Relaxed structures: GeBi3SbSe7

In GeBi3SbSe7, every Sb atom was replaced by Ga or In. Each began in the structure of GeBi3SbSe7, and the atoms and the lattice relaxed within its symmetry.

GeBi3SbSe7 (P3m1), relaxed in rVV10:
{"group": "P3m1", "cell": {"a": 4.182, "c": 22.643}, "sites": [["Bi", "1b", "1/3", "2/3", 0.1598], ["Bi", "1c", "2/3", "1/3", 0.5843], ["Bi", "1c", "2/3", "1/3", 0.8415], ["Ge", "1a", 0, 0, 0.0006], ["Sb", "1b", "1/3", "2/3", 0.4132], ["Se", "1a", 0, 0, 0.2308], ["Se", "1a", 0, 0, 0.4968], ["Se", "1a", 0, 0, 0.7706], ["Se", "1b", "1/3", "2/3", 0.6555], ["Se", "1b", "1/3", "2/3", 0.9302], ["Se", "1c", "2/3", "1/3", 0.0713], ["Se", "1c", "2/3", "1/3", 0.3454]]}

GeBi3GaSe7 (P3m1), unstable to distortion according to a learned potential, relaxed in rVV10:
{"group": "P3m1", "cell": {"a": 4.116, "c": 22.404}, "sites": [["Bi", "1b", "1/3", "2/3", 0.1662], ["Bi", "1c", "2/3", "1/3", 0.5758], ["Bi", "1c", "2/3", "1/3", 0.84], ["Ga", "1b", "1/3", "2/3", 0.4099], ["Ge", "1a", 0, 0, 0.003], ["Se", "1a", 0, 0, 0.2391], ["Se", "1a", 0, 0, 0.4866], ["Se", "1a", 0, 0, 0.7669], ["Se", "1b", "1/3", "2/3", 0.6489], ["Se", "1b", "1/3", "2/3", 0.9307], ["Se", "1c", "2/3", "1/3", 0.0751], ["Se", "1c", "2/3", "1/3", 0.3577]]}

GeBi3InSe7 (P3m1), relaxed in rVV10:
{"group": "P3m1", "cell": {"a": 4.166, "c": 22.503}, "sites": [["Bi", "1b", "1/3", "2/3", 0.1624], ["Bi", "1c", "2/3", "1/3", 0.5812], ["Bi", "1c", "2/3", "1/3", 0.8409], ["Ge", "1a", 0, 0, 0.0016], ["In", "1b", "1/3", "2/3", 0.4116], ["Se", "1a", 0, 0, 0.2337], ["Se", "1a", 0, 0, 0.4921], ["Se", "1a", 0, 0, 0.769], ["Se", "1b", "1/3", "2/3", 0.6526], ["Se", "1b", "1/3", "2/3", 0.9298], ["Se", "1c", "2/3", "1/3", 0.0722], ["Se", "1c", "2/3", "1/3", 0.3529]]}
